Computed properties of Ge3Hf3N8 (Cc)

This crystal was modelled from Ge3Si3N8 (Cc; itself made from Si3N4 by substitution) by replacing Si by Hf.

Method
Structure relaxed by PBE in our DFT code. Also run on that structure: the hybrid HSE06 (our DFT code). Relaxed separately: the machine-learned potential SevenNet-0.

Computing times, on virtual CPUs of a shared Intel Xeon (Granite Rapids) server
Method | k-points | One run
PBE (our DFT code) | 4×3×3 | 5 min on 2 CPUs
r2SCAN (our DFT code) | 4×3×3 | 2.2 min on 2 CPUs
HSE06 (our DFT code) | 2×2×2 | 13 min on 2 CPUs
SevenNet-0 | n/a | under 1 s on 1 CPU
One run is the wall time to compute the 28-atom cell from scratch, at fixed geometry with those k-points, plus any analysis of its bands, orbitals and charges, which differs between methods.

Properties
Property | Method and value
Band gap (eV) | PBE gives 2.26, HSE06 gives 3.52
Formation energy (eV/atom) | PBE gives −0.686, SevenNet-0 gives −0.790
Volume per atom (Å³) | PBE gives 14.95, SevenNet-0 gives 14.68
Bulk modulus (GPa) | SevenNet-0 gives 113
Harmonic-mean electron mass (m_e) | PBE gives 0.505
Harmonic-mean hole mass (m_e) | PBE gives 1.69

In PBE the gap is direct; the valence edge is mainly N p. In VASP, PBE gives a formation energy of −0.748 eV/atom.

Stability
At 0 K, SevenNet-0 finds no imaginary vibration in a supercell of 56 atoms.

Structure
Monoclinic, Cc (No. 9), with a = 8.537 Å, b = 15.150 Å, c = 6.476 Å, β = 90.7°
N 4a (0.143, 0.2030, 0.496), 4a (0.194, 0.1555, 0.948), 4a (0.151, 0.4709, 0.479), 4a (0.009, 0.0143, 0.484), 4a (0.324, 0.3421, 0.213), 4a (0.479, 0.1658, 0.628), 4a (0.371, 0.6738, 0.249), 4a (0.317, 0.0084, 0.232)
Hf 4a (0.041, 0.4593, 0.200), 4a (0.357, 0.4086, 0.489), 4a (0.153, 0.2455, 0.192)
Ge 4a (0.288, 0.2079, 0.711), 4a (0.461, 0.3652, 0.001), 4a (0.212, 0.0301, 0.973)